Relaxed structures: NbAu3

In NbAu3, every Nb atom was replaced by V or Ta. Each began in the structure of NbAu3, and the atoms and the lattice relaxed within its symmetry.

NbAu3 (P4/mmm), relaxed in LDA (Quantum ESPRESSO):
{"group": "P4/mmm", "cell": {"a": 2.866, "c": 8.068}, "sites": [["Au", "1b", 0, 0, 0.5], ["Au", "2h", 0.5, 0.5, 0.2454], ["Nb", "1a", 0, 0, 0]]}

NbAu3 (P4/mmm), relaxed in mBEEF (VASP):
{"group": "P4/mmm", "cell": {"a": 2.881, "c": 8.155}, "sites": [["Au", "1b", 0, 0, 0.5], ["Au", "2h", 0.5, 0.5, 0.2446], ["Nb", "1a", 0, 0, 0]]}

NbAu3 (P4/mmm), relaxed in r2SCAN+rVV10 (VASP):
{"group": "P4/mmm", "cell": {"a": 2.904, "c": 8.205}, "sites": [["Au", "1b", 0, 0, 0.5], ["Au", "2h", 0.5, 0.5, 0.2445], ["Nb", "1a", 0, 0, 0]]}

NbAu3 (P4/mmm), relaxed in HISS (our DFT code):
{"group": "P4/mmm", "cell": {"a": 2.903, "c": 8.235}, "sites": [["Au", "1b", 0, 0, 0.5], ["Au", "2h", 0.5, 0.5, 0.2456], ["Nb", "1a", 0, 0, 0]]}

VAu3 (P4/mmm), not the ground state, relaxed in PBEsol (our DFT code) (doubtful):
{"group": "P4/mmm", "cell": {"a": 2.825, "c": 8.005}, "sites": [["Au", "1b", 0, 0, 0.5], ["Au", "2h", 0.5, 0.5, 0.2311], ["V", "1a", 0, 0, 0]]}

VAu3 (P4/mmm), not the ground state, relaxed in LDA (Quantum ESPRESSO) (doubtful):
{"group": "P4/mmm", "cell": {"a": 2.798, "c": 7.936}, "sites": [["Au", "1b", 0, 0, 0.5], ["Au", "2h", 0.5, 0.5, 0.231], ["V", "1a", 0, 0, 0]]}

VAu3 (P4/mmm), not the ground state, relaxed in mBEEF (VASP) (doubtful):
{"group": "P4/mmm", "cell": {"a": 2.813, "c": 8.046}, "sites": [["Au", "1b", 0, 0, 0.5], ["Au", "2h", 0.5, 0.5, 0.2313], ["V", "1a", 0, 0, 0]]}

VAu3 (P4/mmm), not the ground state, relaxed in r2SCAN+rVV10 (VASP) (doubtful):
{"group": "P4/mmm", "cell": {"a": 2.84, "c": 8.069}, "sites": [["Au", "1b", 0, 0, 0.5], ["Au", "2h", 0.5, 0.5, 0.2306], ["V", "1a", 0, 0, 0]]}

VAu3 (P4/mmm), not the ground state, relaxed in HSE06 (our DFT code) (doubtful):
{"group": "P4/mmm", "cell": {"a": 2.843, "c": 8.093}, "sites": [["Au", "1b", 0, 0, 0.5], ["Au", "2h", 0.5, 0.5, 0.2313], ["V", "1a", 0, 0, 0]]}

VAu3 (P4/mmm), not the ground state, relaxed in HISS (our DFT code) (doubtful):
{"group": "P4/mmm", "cell": {"a": 2.856, "c": 8.075}, "sites": [["Au", "1b", 0, 0, 0.5], ["Au", "2h", 0.5, 0.5, 0.2327], ["V", "1a", 0, 0, 0]]}

TaAu3 (P4/mmm), relaxed in LDA (Quantum ESPRESSO):
{"group": "P4/mmm", "cell": {"a": 2.88, "c": 7.976}, "sites": [["Au", "1b", 0, 0, 0.5], ["Au", "2h", 0.5, 0.5, 0.2435], ["Ta", "1a", 0, 0, 0]]}

TaAu3 (P4/mmm), relaxed in mBEEF (VASP):
{"group": "P4/mmm", "cell": {"a": 2.894, "c": 8.049}, "sites": [["Au", "1b", 0, 0, 0.5], ["Au", "2h", 0.5, 0.5, 0.2424], ["Ta", "1a", 0, 0, 0]]}

TaAu3 (P4/mmm), relaxed in r2SCAN+rVV10 (VASP):
{"group": "P4/mmm", "cell": {"a": 2.927, "c": 8.082}, "sites": [["Au", "1b", 0, 0, 0.5], ["Au", "2h", 0.5, 0.5, 0.2431], ["Ta", "1a", 0, 0, 0]]}

TaAu3 (P4/mmm), relaxed in HISS (our DFT code):
{"group": "P4/mmm", "cell": {"a": 2.93, "c": 8.091}, "sites": [["Au", "1b", 0, 0, 0.5], ["Au", "2h", 0.5, 0.5, 0.244], ["Ta", "1a", 0, 0, 0]]}

VAu3 (P4/mmm), held on the lattice of NbAu3, relaxed in r2SCAN (our DFT code):
{"group": "P4/mmm", "cell": {"a": 2.913, "c": 8.234}, "sites": [["Au", "1b", 0, 0, 0.5], ["Au", "2h", 0.5, 0.5, 0.2271], ["V", "1a", 0, 0, 0]]}

VAu3 (P4/mmm), held on the lattice of NbAu3, relaxed in PBEsol (our DFT code):
{"group": "P4/mmm", "cell": {"a": 2.889, "c": 8.142}, "sites": [["Au", "1b", 0, 0, 0.5], ["Au", "2h", 0.5, 0.5, 0.229], ["V", "1a", 0, 0, 0]]}

VAu3 (P4/mmm), held on the lattice of NbAu3, relaxed in LDA (Quantum ESPRESSO):
{"group": "P4/mmm", "cell": {"a": 2.866, "c": 8.068}, "sites": [["Au", "1b", 0, 0, 0.5], ["Au", "2h", 0.5, 0.5, 0.229], ["V", "1a", 0, 0, 0]]}

VAu3 (P4/mmm), held on the lattice of NbAu3, relaxed in mBEEF (VASP):
{"group": "P4/mmm", "cell": {"a": 2.881, "c": 8.155}, "sites": [["Au", "1b", 0, 0, 0.5], ["Au", "2h", 0.5, 0.5, 0.2284], ["V", "1a", 0, 0, 0]]}

VAu3 (P4/mmm), held on the lattice of NbAu3, relaxed in r2SCAN+rVV10 (VASP):
{"group": "P4/mmm", "cell": {"a": 2.904, "c": 8.206}, "sites": [["Au", "1b", 0, 0, 0.5], ["Au", "2h", 0.5, 0.5, 0.2279], ["V", "1a", 0, 0, 0]]}

VAu3 (P4/mmm), held on the lattice of NbAu3, relaxed in HSE06 (our DFT code):
{"group": "P4/mmm", "cell": {"a": 2.904, "c": 8.261}, "sites": [["Au", "1b", 0, 0, 0.5], ["Au", "2h", 0.5, 0.5, 0.2284], ["V", "1a", 0, 0, 0]]}

VAu3 (P4/mmm), held on the lattice of NbAu3, relaxed in HISS (our DFT code):
{"group": "P4/mmm", "cell": {"a": 2.903, "c": 8.237}, "sites": [["Au", "1b", 0, 0, 0.5], ["Au", "2h", 0.5, 0.5, 0.2303], ["V", "1a", 0, 0, 0]]}
